Relaxed structures: Co9S8

Biaxial strain was applied to Co9S8 in the (001) plane. Positive strain is tensile. The atoms and the rest of the lattice relaxed, so that the only stress is the imposed one.

Co9S8 (Fm-3m), relaxed in PBE (VASP):
{"group": "Fm-3m", "cell": {"a": 9.789}, "sites": [["Co", "4b", 0, 0, 0.5], ["Co", "32f", 0.1265, 0.1265, 0.1265], ["S", "8c", 0.25, 0.25, 0.25], ["S", "24e", 0, 0, 0.2614]]}

Co9S8 (Fm-3m), +0.75% biaxial strain in the (001) plane, relaxed in PBE (VASP):
{"group": "Fmmm", "cell": {"a": 9.735, "b": 9.862, "c": 9.864}, "sites": [["Co", "4b", 0, 0, 0.5], ["Co", "32p", 0.1271, 0.1261, 0.1261], ["S", "8f", 0.25, 0.25, 0.25], ["S", "8g", 0.2377, 0, 0.5], ["S", "8h", 0, 0.2398, 0.5], ["S", "8i", 0, 0, 0.2602]]}

Co9S8 (Fm-3m), +1.5% biaxial strain in the (001) plane, relaxed in PBE (VASP):
{"group": "Fmmm", "cell": {"a": 9.684, "b": 9.936, "c": 9.937}, "sites": [["Co", "4b", 0, 0, 0.5], ["Co", "32p", 0.1278, 0.1257, 0.1257], ["S", "8f", 0.25, 0.25, 0.25], ["S", "8g", 0.2368, 0, 0.5], ["S", "8h", 0, 0.2411, 0.5], ["S", "8i", 0, 0, 0.2589]]}

Co9S8 (Fm-3m), +2.25% biaxial strain in the (001) plane, relaxed in PBE (VASP):
{"group": "Fmmm", "cell": {"a": 9.635, "b": 10.009, "c": 10.01}, "sites": [["Co", "4b", 0, 0, 0.5], ["Co", "32p", 0.1285, 0.1254, 0.1253], ["S", "8f", 0.25, 0.25, 0.25], ["S", "8g", 0.236, 0, 0.5], ["S", "8h", 0, 0.2425, 0.5], ["S", "8i", 0, 0, 0.2575]]}

Co9S8 (Fm-3m), +2.25% biaxial strain in the (001) plane, other dimensions held, relaxed in PBE (VASP):
{"group": "Fmmm", "cell": {"a": 9.789, "b": 10.009, "c": 10.01}, "sites": [["Co", "4b", 0, 0, 0.5], ["Co", "32p", 0.1276, 0.1256, 0.1256], ["S", "8f", 0.25, 0.25, 0.25], ["S", "8g", 0.238, 0, 0.5], ["S", "8h", 0, 0.2424, 0.5], ["S", "8i", 0, 0, 0.2576]]}
